Relaxed structures: Ti3V2CN4

Hydrostatic pressure was applied to Ti3V2CN4. The atoms and the lattice relaxed at each pressure.

Ti3V2CN4 (R3m), at 3 GPa, relaxed in PBEsol (VASP):
{"group": "R3m", "cell": {"a": 2.937, "c": 35.963}, "sites": [["C", "3a", 0, 0, 0.5009], ["N", "3a", 0, 0, 0.0988], ["N", "3a", 0, 0, 0.3003], ["N", "3a", 0, 0, 0.7009], ["N", "3a", 0, 0, 0.8996], ["Ti", "3a", 0, 0, 0.0012], ["Ti", "3a", 0, 0, 0.5993], ["Ti", "3a", 0, 0, 0.8002], ["V", "3a", 0, 0, 0.1995], ["V", "3a", 0, 0, 0.3994]]}

Ti3V2CN4 (R3m), at 6 GPa, relaxed in PBEsol (VASP):
{"group": "R3m", "cell": {"a": 2.928, "c": 35.856}, "sites": [["C", "3a", 0, 0, 0.4991], ["N", "3a", 0, 0, 0.1004], ["N", "3a", 0, 0, 0.2991], ["N", "3a", 0, 0, 0.6997], ["N", "3a", 0, 0, 0.9012], ["Ti", "3a", 0, 0, 0.1998], ["Ti", "3a", 0, 0, 0.4007], ["Ti", "3a", 0, 0, 0.9988], ["V", "3a", 0, 0, 0.6006], ["V", "3a", 0, 0, 0.8005]]}

Ti3V2CN4 (R3m), at 9 GPa, relaxed in PBEsol (VASP):
{"group": "R3m", "cell": {"a": 2.919, "c": 35.751}, "sites": [["C", "3a", 0, 0, 0.4991], ["N", "3a", 0, 0, 0.1004], ["N", "3a", 0, 0, 0.2991], ["N", "3a", 0, 0, 0.6997], ["N", "3a", 0, 0, 0.9012], ["Ti", "3a", 0, 0, 0.1999], ["Ti", "3a", 0, 0, 0.4007], ["Ti", "3a", 0, 0, 0.9988], ["V", "3a", 0, 0, 0.6006], ["V", "3a", 0, 0, 0.8005]]}

Ti3V2CN4 (R3m), at 12 GPa, relaxed in PBEsol (VASP):
{"group": "R3m", "cell": {"a": 2.911, "c": 35.65}, "sites": [["C", "3a", 0, 0, 0.4991], ["N", "3a", 0, 0, 0.1004], ["N", "3a", 0, 0, 0.2991], ["N", "3a", 0, 0, 0.6998], ["N", "3a", 0, 0, 0.9012], ["Ti", "3a", 0, 0, 0.1999], ["Ti", "3a", 0, 0, 0.4007], ["Ti", "3a", 0, 0, 0.9988], ["V", "3a", 0, 0, 0.6006], ["V", "3a", 0, 0, 0.8005]]}
